Relaxed structures: Ba2CdTeO6

One point defect at a time was put into Ba2CdTeO6: O vacancy; Ba vacancy; Cd-on-Ba antisite. The perfect cell has 30 atoms. Its lattice was held, and the atoms relaxed.

Ba2CdTeO6 (Fm-3m), relaxed in r2SCAN:
{"group": "Fm-3m", "cell": {"a": 8.371}, "sites": [["Ba", "8c", 0.25, 0.25, 0.25], ["Cd", "4a", 0, 0, 0], ["O", "24e", 0, 0, 0.2694], ["Te", "4b", 0, 0, 0.5]]}

Ba2CdTeO6 (Fm-3m), relaxed in r2SCAN+D3(BJ):
{"group": "Fm-3m", "cell": {"a": 8.342}, "sites": [["Ba", "8c", 0.25, 0.25, 0.25], ["Cd", "4a", 0, 0, 0], ["O", "24e", 0, 0, 0.2691], ["Te", "4b", 0, 0, 0.5]]}

A neutral O vacancy in Ba2CdTeO6 (Fm-3m), 30-atom cell, relaxed in r2SCAN:
29
Lattice="0 4.1857 -4.1857 0 4.1857 4.1857 12.5571 0 4.1857" pbc="T T T"
O 4.145 4.186 -2.196
O 0.065 4.186 -1.951
O 4.145 1.99 0
O 0.065 2.235 0
Te 0.041 4.186 0
O 1.943 4.186 0
Cd 4.212 4.186 0
O 6.476 4.186 0
Te 8.384 4.186 0
O 10.317 4.186 0
Cd 12.543 4.186 0
O 0.065 6.137 0
O 4.145 6.382 0
O 8.405 4.186 1.937
O 0.065 4.186 1.951
Ba 2.151 2.093 2.093
Ba 6.203 2.093 2.093
Ba 10.445 2.093 2.093
Ba 2.151 6.279 2.093
Ba 6.203 6.279 2.093
Ba 10.445 6.279 2.093
O 4.145 4.186 2.196
O 8.405 1.937 4.186
Te 4.048 4.186 4.186
O 6.002 4.186 4.186
Cd 8.306 4.186 4.186
O 10.676 4.186 4.186
O 8.405 6.434 4.186
O 8.405 4.186 6.434

A neutral O vacancy in Ba2CdTeO6 (Fm-3m), 30-atom cell, relaxed in PBEsol:
29
Lattice="0 4.1679 -4.1679 0 4.1679 4.1679 12.5037 0 4.1679" pbc="T T T"
O 4.107 4.168 -2.175
O 0.073 4.168 -1.96
Cd 0.002 0 0
O 4.107 1.993 0
O 0.073 2.208 0
Te 0.045 4.168 0
O 1.956 4.168 0
Cd 4.197 4.168 0
O 6.43 4.168 0
Te 8.35 4.168 0
O 10.29 4.168 0
O 0.073 6.128 0
O 4.107 6.342 0
O 8.367 4.168 1.946
O 0.073 4.168 1.96
Ba 2.13 2.084 2.084
Ba 6.181 2.084 2.084
Ba 10.403 2.084 2.084
Ba 2.13 6.252 2.084
Ba 6.181 6.252 2.084
Ba 10.403 6.252 2.084
O 4.107 4.168 2.175
O 8.367 1.946 4.168
Te 4.038 4.168 4.168
O 5.992 4.168 4.168
Cd 8.282 4.168 4.168
O 10.614 4.168 4.168
O 8.367 6.39 4.168
O 8.367 4.168 6.39

A neutral O vacancy in Ba2CdTeO6 (Fm-3m), 30-atom cell, relaxed in r2SCAN+D3(BJ):
29
Lattice="0 4.171 -4.171 0 4.171 4.171 12.5129 0 4.171" pbc="T T T"
O 4.129 4.171 -2.188
O 0.064 4.171 -1.947
Cd 0 0 0
O 4.129 1.983 0
O 0.064 2.224 0
Te 0.04 4.171 0
O 1.939 4.171 0
Cd 4.198 4.171 0
O 6.451 4.171 0
Te 8.356 4.171 0
O 10.287 4.171 0
O 0.064 6.118 0
O 4.129 6.359 0
O 0.064 4.171 1.947
O 8.375 4.171 1.933
Ba 2.143 2.085 2.085
Ba 6.182 2.085 2.085
Ba 10.411 2.085 2.085
Ba 2.143 6.256 2.085
Ba 6.182 6.256 2.085
Ba 10.411 6.256 2.085
O 4.129 4.171 2.188
O 8.375 1.933 4.171
Te 4.024 4.171 4.171
O 5.98 4.171 4.171
Cd 8.273 4.171 4.171
O 10.634 4.171 4.171
O 8.375 6.409 4.171
O 8.375 4.171 6.409

A neutral Ba vacancy in Ba2CdTeO6 (Fm-3m), 30-atom cell, spin-polarized, relaxed in r2SCAN:
{"group": "I-4m2", "cell": {"a": 5.919, "c": 25.114}, "sites": [["Ba", "2d", 0, 0.5, 0.75], ["Ba", "4f", 0, 0.5, 0.0857], ["Ba", "4f", 0, 0.5, 0.5816], ["Cd", "2a", 0, 0, 0], ["Cd", "4e", 0, 0, 0.3293], ["O", "4e", 0, 0, 0.0888], ["O", "4e", 0, 0, 0.2415], ["O", "4e", 0, 0, 0.423], ["O", "8g", 0.2304, 0.2304, 0.5], ["O", "16j", 0.2227, 0.2367, 0.8374], ["Te", "2b", 0, 0, 0.5], ["Te", "4e", 0, 0, 0.1661]]}

A neutral Ba vacancy in Ba2CdTeO6 (Fm-3m), 30-atom cell, spin-polarized, relaxed in PBEsol:
{"group": "I-4m2", "cell": {"a": 5.894, "c": 25.007}, "sites": [["Ba", "2d", 0, 0.5, 0.75], ["Ba", "4f", 0, 0.5, 0.086], ["Ba", "4f", 0, 0.5, 0.582], ["Cd", "2a", 0, 0, 0], ["Cd", "4e", 0, 0, 0.3289], ["O", "4e", 0, 0, 0.088], ["O", "4e", 0, 0, 0.2417], ["O", "4e", 0, 0, 0.4224], ["O", "8g", 0.232, 0.232, 0.5], ["O", "16j", 0.2238, 0.2398, 0.8385], ["Te", "2b", 0, 0, 0.5], ["Te", "4e", 0, 0, 0.1661]]}

A neutral Ba vacancy in Ba2CdTeO6 (Fm-3m), 30-atom cell, spin-polarized, relaxed in r2SCAN+D3(BJ):
{"group": "I-4m2", "cell": {"a": 5.899, "c": 25.026}, "sites": [["Ba", "2d", 0, 0.5, 0.75], ["Ba", "4f", 0, 0.5, 0.0856], ["Ba", "4f", 0, 0.5, 0.5815], ["Cd", "2a", 0, 0, 0], ["Cd", "4e", 0, 0, 0.3294], ["O", "4e", 0, 0, 0.0887], ["O", "4e", 0, 0, 0.2417], ["O", "4e", 0, 0, 0.4228], ["O", "8g", 0.2307, 0.2307, 0.5], ["O", "16j", 0.2231, 0.237, 0.8373], ["Te", "2b", 0, 0, 0.5], ["Te", "4e", 0, 0, 0.1662]]}

A neutral Cd-on-Ba antisite in Ba2CdTeO6 (Fm-3m), 30-atom cell, relaxed in r2SCAN (doubtful: the cell's symmetry or starting geometry may have kept it from a lower structure):
{"group": "I-4m2", "cell": {"a": 5.919, "c": 25.114}, "sites": [["Ba", "2d", 0, 0.5, 0.75], ["Ba", "4f", 0, 0.5, 0.0857], ["Ba", "4f", 0, 0.5, 0.5834], ["Cd", "2a", 0, 0, 0], ["Cd", "2c", 0, 0.5, 0.25], ["Cd", "4e", 0, 0, 0.3325], ["O", "4e", 0, 0, 0.0914], ["O", "4e", 0, 0, 0.2448], ["O", "4e", 0, 0, 0.4229], ["O", "8g", 0.2308, 0.2308, 0.5], ["O", "16j", 0.228, 0.2336, 0.169], ["Te", "2b", 0, 0, 0.5], ["Te", "4e", 0, 0, 0.1688]]}

A neutral Cd-on-Ba antisite in Ba2CdTeO6 (Fm-3m), 30-atom cell, relaxed in PBEsol (doubtful: the cell's symmetry or starting geometry may have kept it from a lower structure):
{"group": "I-4m2", "cell": {"a": 5.894, "c": 25.007}, "sites": [["Ba", "2d", 0, 0.5, 0.75], ["Ba", "4f", 0, 0.5, 0.0858], ["Ba", "4f", 0, 0.5, 0.5831], ["Cd", "2a", 0, 0, 0], ["Cd", "2c", 0, 0.5, 0.25], ["Cd", "4e", 0, 0, 0.3326], ["O", "4e", 0, 0, 0.0906], ["O", "4e", 0, 0, 0.2452], ["O", "4e", 0, 0, 0.4223], ["O", "8g", 0.2325, 0.2325, 0.5], ["O", "16j", 0.2299, 0.2352, 0.1687], ["Te", "2b", 0, 0, 0.5], ["Te", "4e", 0, 0, 0.1685]]}

A neutral Cd-on-Ba antisite in Ba2CdTeO6 (Fm-3m), 30-atom cell, relaxed in r2SCAN+D3(BJ) (doubtful: the cell's symmetry or starting geometry may have kept it from a lower structure):
{"group": "I-4m2", "cell": {"a": 5.899, "c": 25.026}, "sites": [["Ba", "2d", 0, 0.5, 0.75], ["Ba", "4f", 0, 0.5, 0.0857], ["Ba", "4f", 0, 0.5, 0.5835], ["Cd", "2a", 0, 0, 0], ["Cd", "2c", 0, 0.5, 0.25], ["Cd", "4e", 0, 0, 0.3325], ["O", "4e", 0, 0, 0.0913], ["O", "4e", 0, 0, 0.2449], ["O", "4e", 0, 0, 0.4228], ["O", "8g", 0.2311, 0.2311, 0.5], ["O", "16j", 0.2282, 0.234, 0.169], ["Te", "2b", 0, 0, 0.5], ["Te", "4e", 0, 0, 0.1688]]}
